Relaxed structures: YTaO4

In YTaO4, every Y atom was replaced by Al, Sc, Ti or La. Each began in the structure of YTaO4, and the atoms and the lattice relaxed within its symmetry.

LaTaO4 (P-4m2), held on the lattice of YTaO4, relaxed in PBEsol:
{"group": "P-4m2", "cell": {"a": 3.553, "c": 5.339}, "sites": [["La", "1a", 0, 0, 0], ["O", "2g", 0, 0.5, 0.2833], ["O", "2g", 0, 0.5, 0.7112], ["Ta", "1c", 0.5, 0.5, 0.5]]}
